Relaxed structures: PtNi3Al4

One point defect at a time was put into PtNi3Al4: Al vacancy; Pt vacancy; Al-on-Pt antisite. The perfect cell has 32 atoms. Its lattice was held, and the atoms relaxed.

PtNi3Al4 (I4/mmm), relaxed in PBEsol:
{"group": "I4/mmm", "cell": {"a": 4.108, "c": 11.779}, "sites": [["Al", "8g", 0, 0.5, 0.1309], ["Ni", "2a", 0, 0, 0], ["Ni", "4e", 0, 0, 0.2478], ["Pt", "2b", 0, 0, 0.5]]}

PtNi3Al4 (I4/mmm), relaxed in r2SCAN+rVV10:
{"group": "I4/mmm", "cell": {"a": 4.103, "c": 11.762}, "sites": [["Al", "8g", 0, 0.5, 0.131], ["Ni", "2a", 0, 0, 0], ["Ni", "4e", 0, 0, 0.2477], ["Pt", "2b", 0, 0, 0.5]]}

A neutral Al vacancy in PtNi3Al4 (I4/mmm), 32-atom cell, relaxed in r2SCAN:
31
Lattice="-4.1126 4.1126 0 -4.1126 -4.1126 0 0 4.1126 11.7855" pbc="T T T"
Al -4.113 -2.056 1.512
Al -6.169 0 1.508
Al -2.056 0 1.465
Al -4.113 2.056 1.512
Ni -4.101 0 2.887
Ni -6.169 2.061 2.949
Ni -2.056 2.052 2.949
Ni -4.125 4.113 2.887
Al -4.113 -2.056 4.349
Al -6.169 0 4.345
Al -2.056 0 4.349
Al -4.113 2.056 4.349
Pt -4.111 0 5.912
Ni -6.169 2.056 5.929
Ni -2.056 2.057 5.929
Pt -4.114 4.113 5.912
Al -4.113 2.056 7.466
Al -6.169 4.113 7.51
Al -2.056 4.113 7.477
Al -4.113 6.169 7.466
Ni -6.169 2.06 8.848
Ni -2.056 2.053 8.848
Ni -4.12 0 8.882
Ni -4.105 4.113 8.882
Al -4.113 2.056 10.249
Al -4.113 6.169 10.249
Al -2.056 4.113 10.26
Pt -6.169 2.082 11.747
Pt -6.169 6.143 11.747
Ni -8.204 4.113 11.761
Ni -4.133 4.113 11.761

A neutral Al vacancy in PtNi3Al4 (I4/mmm), 32-atom cell, relaxed in PBEsol:
31
Lattice="-4.1084 4.1084 0 -4.1084 -4.1084 0 0 4.1084 11.7792" pbc="T T T"
Al -4.108 -2.054 1.509
Al -6.163 0 1.505
Al -2.054 0 1.459
Al -4.108 2.054 1.509
Ni -4.095 0 2.888
Ni -2.054 2.049 2.944
Ni -6.163 2.059 2.944
Ni -4.121 4.108 2.888
Al -4.108 -2.054 4.347
Al -6.163 0 4.343
Al -2.054 0 4.347
Al -4.108 2.054 4.347
Pt -4.106 0 5.909
Ni -6.163 2.054 5.925
Ni -2.054 2.054 5.925
Pt -4.11 4.108 5.909
Al -4.108 2.054 7.461
Al -6.163 4.108 7.513
Al -2.054 4.108 7.473
Al -4.108 6.163 7.461
Ni -6.163 2.058 8.848
Ni -2.054 2.05 8.848
Ni -4.115 0 8.878
Ni -4.102 4.108 8.878
Al -4.108 2.054 10.244
Al -4.108 6.163 10.244
Al -2.054 4.108 10.258
Pt -6.163 2.085 11.738
Pt -6.163 6.132 11.738
Ni -8.195 4.108 11.755
Ni -4.13 4.108 11.755

A neutral Al vacancy in PtNi3Al4 (I4/mmm), 32-atom cell, relaxed in r2SCAN+rVV10:
31
Lattice="-4.1029 4.1029 0 -4.1029 -4.1029 0 0 4.1029 11.7616" pbc="T T T"
Al -4.103 -2.051 1.508
Al -6.154 0 1.507
Al -2.051 0 1.459
Al -4.103 2.051 1.508
Ni -4.09 0 2.882
Ni -2.051 2.046 2.941
Ni -6.154 2.056 2.941
Ni -4.116 4.103 2.882
Al -4.103 -2.051 4.34
Al -6.154 0 4.336
Al -2.051 0 4.341
Al -4.103 2.051 4.34
Pt -4.102 0 5.901
Ni -6.154 2.05 5.918
Ni -2.051 2.052 5.918
Pt -4.103 4.103 5.901
Al -4.103 2.051 7.452
Al -6.154 4.103 7.494
Al -2.051 4.103 7.465
Al -4.103 6.154 7.452
Ni -2.051 2.044 8.834
Ni -6.154 2.059 8.834
Ni -4.106 0 8.867
Ni -4.1 4.103 8.867
Al -4.103 2.051 10.227
Al -2.051 4.103 10.24
Al -4.103 6.154 10.227
Pt -6.154 2.081 11.72
Ni -8.182 4.103 11.734
Ni -4.126 4.103 11.734
Pt -6.154 6.125 11.72

A neutral Pt vacancy in PtNi3Al4 (I4/mmm), 32-atom cell, relaxed in r2SCAN:
{"group": "I4/mmm", "cell": {"a": 5.816, "c": 23.571}, "sites": [["Al", "16m", 0.2386, 0.2386, 0.0612], ["Al", "16m", 0.2458, 0.2458, 0.317], ["Ni", "4c", 0, 0.5, 0], ["Ni", "4e", 0, 0, 0.127], ["Ni", "4e", 0, 0, 0.2455], ["Ni", "4e", 0, 0, 0.3791], ["Ni", "8g", 0, 0.5, 0.1198], ["Pt", "2b", 0, 0, 0.5], ["Pt", "4d", 0, 0.5, 0.25]]}

A neutral Pt vacancy in PtNi3Al4 (I4/mmm), 32-atom cell, relaxed in PBEsol:
{"group": "I4/mmm", "cell": {"a": 5.81, "c": 23.558}, "sites": [["Al", "16m", 0.2382, 0.2382, 0.0611], ["Al", "16m", 0.2454, 0.2454, 0.3169], ["Ni", "4c", 0, 0.5, 0], ["Ni", "4e", 0, 0, 0.1272], ["Ni", "4e", 0, 0, 0.245], ["Ni", "4e", 0, 0, 0.3796], ["Ni", "8g", 0, 0.5, 0.1199], ["Pt", "2b", 0, 0, 0.5], ["Pt", "4d", 0, 0.5, 0.25]]}

A neutral Pt vacancy in PtNi3Al4 (I4/mmm), 32-atom cell, relaxed in r2SCAN+rVV10:
{"group": "I4/mmm", "cell": {"a": 5.802, "c": 23.523}, "sites": [["Al", "16m", 0.2384, 0.2384, 0.0612], ["Al", "16m", 0.2457, 0.2457, 0.317], ["Ni", "4c", 0, 0.5, 0], ["Ni", "4e", 0, 0, 0.1271], ["Ni", "4e", 0, 0, 0.2454], ["Ni", "4e", 0, 0, 0.3793], ["Ni", "8g", 0, 0.5, 0.1199], ["Pt", "2b", 0, 0, 0.5], ["Pt", "4d", 0, 0.5, 0.25]]}

A neutral Al-on-Pt antisite in PtNi3Al4 (I4/mmm), 32-atom cell, relaxed in r2SCAN:
{"group": "I4/mmm", "cell": {"a": 5.816, "c": 23.571}, "sites": [["Al", "2a", 0, 0, 0], ["Al", "16m", 0.2455, 0.2455, 0.4332], ["Al", "16m", 0.248, 0.248, 0.1848], ["Ni", "4c", 0, 0.5, 0], ["Ni", "4e", 0, 0, 0.1231], ["Ni", "4e", 0, 0, 0.25], ["Ni", "4e", 0, 0, 0.3713], ["Ni", "8g", 0, 0.5, 0.1241], ["Pt", "2b", 0, 0, 0.5], ["Pt", "4d", 0, 0.5, 0.25]]}

A neutral Al-on-Pt antisite in PtNi3Al4 (I4/mmm), 32-atom cell, relaxed in PBEsol:
{"group": "I4/mmm", "cell": {"a": 5.81, "c": 23.558}, "sites": [["Al", "2a", 0, 0, 0], ["Al", "16m", 0.2453, 0.2453, 0.4331], ["Al", "16m", 0.2479, 0.2479, 0.1849], ["Ni", "4c", 0, 0.5, 0], ["Ni", "4e", 0, 0, 0.1231], ["Ni", "4e", 0, 0, 0.25], ["Ni", "4e", 0, 0, 0.3712], ["Ni", "8g", 0, 0.5, 0.1243], ["Pt", "2b", 0, 0, 0.5], ["Pt", "4d", 0, 0.5, 0.25]]}

A neutral Al-on-Pt antisite in PtNi3Al4 (I4/mmm), 32-atom cell, relaxed in r2SCAN+rVV10:
{"group": "I4/mmm", "cell": {"a": 5.802, "c": 23.523}, "sites": [["Al", "2a", 0, 0, 0], ["Al", "16m", 0.2456, 0.2456, 0.4332], ["Al", "16m", 0.248, 0.248, 0.1848], ["Ni", "4c", 0, 0.5, 0], ["Ni", "4e", 0, 0, 0.1232], ["Ni", "4e", 0, 0, 0.25], ["Ni", "4e", 0, 0, 0.3714], ["Ni", "8g", 0, 0.5, 0.1242], ["Pt", "2b", 0, 0, 0.5], ["Pt", "4d", 0, 0.5, 0.25]]}
